Relaxed structures: CdV2O6

Films of CdV2O6 with (010) faces were cut to different thicknesses. Each has the bulk's composition, and bare surfaces. The in-plane lattice was held at the bulk's, and all atoms relaxed.

The (010) surface of CdV2O6 (C2/m), 3.5 Å film, relaxed in PBEsol (Quantum ESPRESSO):
18
Lattice="9.2085 -0.0084 0 -2.4484 6.5048 0 0 0 14.7713" pbc="T T F"
O 1.778 0.008 6.101
O 4.982 6.489 6.101
O 6.264 2.381 6.382
O 0.496 4.115 6.382
O 4.087 1.126 6.696
O 2.673 5.371 6.696
V 5.977 0.436 6.808
V 0.783 6.061 6.808
Cd 0 0 7.313
Cd 3.38 3.248 7.458
V 6.612 2.804 7.964
V 0.148 3.692 7.964
O -0.707 2.123 8.075
O 7.467 4.374 8.075
O 6.325 0.858 8.389
O 0.435 5.638 8.389
O 1.602 3.241 8.67
O 5.158 3.256 8.67

The (010) surface of CdV2O6 (C2/m), 5.3 Å film, relaxed in PBEsol (Quantum ESPRESSO):
27
Lattice="9.2085 -0.0084 0 -2.4484 6.5048 0 0 0 16.5426" pbc="T T F"
O 3.695 1.206 5.693
O 3.065 5.291 5.693
Cd 3.38 3.248 6.483
O 1.265 0.613 6.56
O 5.495 5.884 6.56
V 2.819 0.122 6.655
V 3.941 6.374 6.655
O 6.433 1.692 6.789
O 0.327 4.804 6.789
Cd 0 0 8.271
O 3.33 0.609 8.271
O -0.421 2.311 8.271
V 6.397 2.703 8.271
O 4.753 3.163 8.271
O 2.007 3.333 8.271
V 0.364 3.794 8.271
O 7.181 4.185 8.271
O 3.43 5.888 8.271
O 6.433 1.692 9.754
O 0.327 4.804 9.754
V 2.819 0.122 9.888
V 3.941 6.374 9.888
O 1.265 0.613 9.983
O 5.495 5.884 9.983
Cd 3.38 3.248 10.06
O 3.695 1.206 10.85
O 3.065 5.291 10.85

The (010) surface of CdV2O6 (C2/m), 7.1 Å film, relaxed in PBEsol (Quantum ESPRESSO):
36
Lattice="9.2085 -0.0084 0 -2.4484 6.5048 0 0 0 18.3139" pbc="T T F"
O 4.041 1.097 6.263
O 2.719 5.4 6.263
O 6.351 2.221 6.431
O 0.409 4.275 6.431
O 1.632 0.171 6.583
Cd 3.38 3.248 6.62
O 5.128 6.326 6.583
V 6.046 0.387 6.739
V 0.714 6.109 6.739
O -0.573 2.154 7.984
V 6.426 2.925 8.041
V 0.334 3.571 8.041
O 7.333 4.343 7.984
Cd 0 0 8.149
O 1.93 3.047 8.308
O 4.83 3.45 8.308
O 5.884 0.732 8.422
O 0.876 5.764 8.422
O 6.704 2.507 9.892
O 0.056 3.989 9.892
O 1.45 0.201 10.006
O 5.31 6.295 10.006
Cd 3.38 3.248 10.164
V 6.162 0.314 10.272
O 3.953 1.094 10.33
O 2.807 5.402 10.33
V 0.598 6.182 10.272
V 6.542 2.853 11.575
V 0.218 3.644 11.575
Cd 0 0 11.694
O 1.748 3.077 11.731
O 5.012 3.419 11.731
O 6.238 1.019 11.883
O 0.523 5.478 11.883
O -0.661 2.152 12.051
O 7.421 4.345 12.051
